Orthorhombic HfZr2ZnO from first principles

This crystal was built from Zr3ZnO (Cmcm) by replacing 33.3% of the Zr by Hf in an ordered pattern.

The DFT code relaxed the cell in r2SCAN, with the DFT code's soft PAW datasets, plane waves to 500 eV, Gaussian smearing of 0.1 eV. A copy was also relaxed with the hybrid HSE06, PBEsol and the machine-learned potential MACE-MPA-0.

Computing times, on virtual CPUs of a shared AMD EPYC server
Method | k-points | One run
r2SCAN | 10×10×4 | 4 min on 1 CPU
PBEsol | 10×10×4 | 2.9 min on 1 CPU
r2SCAN (second run) | 10×10×4 | 2.8 min on 1 CPU
HSE06 | 10×10×4 | 1.8 min on 12 CPUs
MACE-MPA-0 | n/a | under 1 s on 1 CPU
One run is the wall time to compute the 10-atom cell from scratch, at fixed geometry with those k-points, plus any analysis of its bands, orbitals and charges, which differs between methods.

HSE06 tends to make a metal's bands too wide and its moments too large, so a GGA is often nearer to measurement. The density of states is a broadened average over interpolated bands, and can be 20% or more from the value at the Fermi level itself.

data_HfZr2ZnO
_symmetry_space_group_name_H-M 'Cmc21'
_symmetry_Int_Tables_number 36
_cell_length_a 3.387
_cell_length_b 11.143
_cell_length_c 8.836
_cell_angle_alpha 90
_cell_angle_beta 90
_cell_angle_gamma 90
loop_
_atom_site_label
_atom_site_fract_x
_atom_site_fract_y
_atom_site_fract_z
O1 0 0.0052 0.0019
Zn1 0 0.2496 0.2497
Zr1 0 0.0515 0.7494
Zr2 0 0.6297 0.4548
Hf1 0 0.6331 0.0443

At 0 K, PBEsol finds no imaginary vibration at the zone centre.

Property | r2SCAN | HSE06 | PBEsol | MACE-MPA-0
Formation energy (eV/atom) | −1.303 | −1.228 | −1.258 | −1.226
Volume per atom (Å³) | 16.68 | 16.72 | 16.27 | 16.87
Bulk modulus (GPa) | 149 | n/a | 149 | 153
Density of states within 0.4 eV of E_F (states/eV per atom) | 0.60 | 0.44 | 0.67 | n/a
Shear modulus (GPa) | 87 | n/a | 80 | 64
Debye temperature from elasticity (K) | 406 | n/a | 389 | 353

It has no band gap in r2SCAN, and the states at the Fermi level are mainly Zr d and Hf d. It has none in HSE06 either.